Relaxed structures: SrCu2Sb2

Films of SrCu2Sb2 with (110) faces were cut to different thicknesses. Each has the bulk's composition, and bare surfaces. Indices refer to the conventional cell of the ordered crystal (Cmme). On the tetragonal axes of the simpler crystal in which Cu and Sr aren't told apart, (110) is of the type {100}. The in-plane lattice was held at the bulk's, and all atoms relaxed.

The (110) surface of SrCu2Sb2 (P4/nmm), 4.5 Å film, relaxed in r2SCAN:
10
Lattice="10.754 0 0 0 4.5658 0 0 0 15.2615" pbc="T T F"
Sb 5.293 4.544 6.153
Sb 1.56 2.294 6.479
Sr 7.772 2.293 6.608
Cu 4.206 2.267 6.696
Cu 0.335 0.013 7.079
Cu 10.419 2.301 8.183
Cu 6.548 0.047 8.566
Sr 2.982 0.02 8.654
Sb 9.194 0.019 8.782
Sb 5.461 2.336 9.108

The (110) surface of SrCu2Sb2 (P4/nmm), 4.5 Å film, relaxed in PBEsol:
10
Lattice="10.6422 0 0 0 4.5198 0 0 0 15.2615" pbc="T T F"
Sb 5.246 4.509 6.173
Sb 1.55 2.272 6.47
Sr 7.696 2.272 6.625
Cu 4.154 2.252 6.702
Cu 0.328 0.013 7.081
Cu 10.314 2.277 8.181
Sr 2.946 0.018 8.637
Cu 6.488 0.038 8.559
Sb 9.092 0.018 8.792
Sb 5.396 2.302 9.089

The (110) surface of SrCu2Sb2 (P4/nmm), 6.8 Å film, relaxed in r2SCAN:
15
Lattice="10.754 0 0 0 4.5658 0 0 0 17.5231" pbc="T T F"
Sb 5.376 0.018 6.288
Sb 1.333 2.301 6.347
Cu 3.942 2.301 6.549
Sr 8.055 2.301 6.573
Cu 0.25 0.018 6.948
Sr 2.756 0.018 8.762
Cu 6.588 0.018 8.762
Sb 9.215 0.018 8.762
Cu 0.113 2.301 8.762
Sb 5.334 2.301 8.762
Cu 0.25 0.018 10.575
Sr 8.055 2.301 10.95
Cu 3.942 2.301 10.974
Sb 5.376 0.018 11.235
Sb 1.333 2.301 11.176

The (110) surface of SrCu2Sb2 (P4/nmm), 6.8 Å film, relaxed in PBEsol:
15
Lattice="10.6422 0 0 0 4.5198 0 0 0 17.5231" pbc="T T F"
Sb 5.317 0.018 6.315
Sb 1.323 2.278 6.356
Cu 3.9 2.278 6.566
Sr 7.977 2.278 6.6
Cu 0.24 0.018 6.944
Sr 2.718 0.018 8.762
Cu 6.535 0.018 8.762
Sb 9.126 0.018 8.762
Cu 0.107 2.278 8.762
Sb 5.275 2.278 8.762
Cu 0.24 0.018 10.579
Sr 7.977 2.278 10.923
Cu 3.9 2.278 10.957
Sb 5.317 0.018 11.208
Sb 1.323 2.278 11.167

The (110) surface of SrCu2Sb2 (P4/nmm), 9.0 Å film, relaxed in r2SCAN:
20
Lattice="10.754 0 0 0 4.5658 0 0 0 19.7846" pbc="T T F"
Sb 5.38 0.024 6.238
Sb 1.334 2.305 6.309
Cu 3.959 2.307 6.522
Sr 8.158 2.305 6.625
Cu 0.221 0.022 6.944
Cu 6.71 0.021 8.61
Cu 0.044 2.305 8.614
Sr 2.721 0.022 8.667
Sb 5.371 2.304 8.723
Sb 9.3 0.022 8.866
Sb 1.454 2.304 10.919
Sb 5.383 0.022 11.061
Sr 8.033 2.304 11.118
Cu 10.71 0.021 11.17
Cu 4.044 2.305 11.175
Cu 10.533 2.304 12.841
Sr 2.596 0.021 13.16
Cu 6.795 0.019 13.262
Sb 9.42 0.021 13.476
Sb 5.374 2.302 13.546

The (110) surface of SrCu2Sb2 (P4/nmm), 9.0 Å film, relaxed in PBEsol:
20
Lattice="10.6422 0 0 0 4.5198 0 0 0 19.7846" pbc="T T F"
Sb 5.309 0.022 6.308
Sb 1.316 2.282 6.319
Cu 3.903 2.282 6.556
Sr 8.079 2.281 6.67
Cu 0.203 0.022 6.946
Cu 6.66 0.021 8.65
Cu 0.045 2.281 8.618
Sr 2.677 0.021 8.682
Sb 5.319 2.281 8.735
Sb 9.22 0.021 8.891
Sb 1.422 2.281 10.894
Sb 5.323 0.021 11.049
Cu 3.982 2.281 11.135
Sr 7.965 2.281 11.102
Cu 10.597 0.021 11.167
Cu 10.44 2.281 12.839
Sr 2.563 0.021 13.114
Cu 6.739 0.021 13.229
Sb 9.326 0.021 13.466
Sb 5.333 2.281 13.476
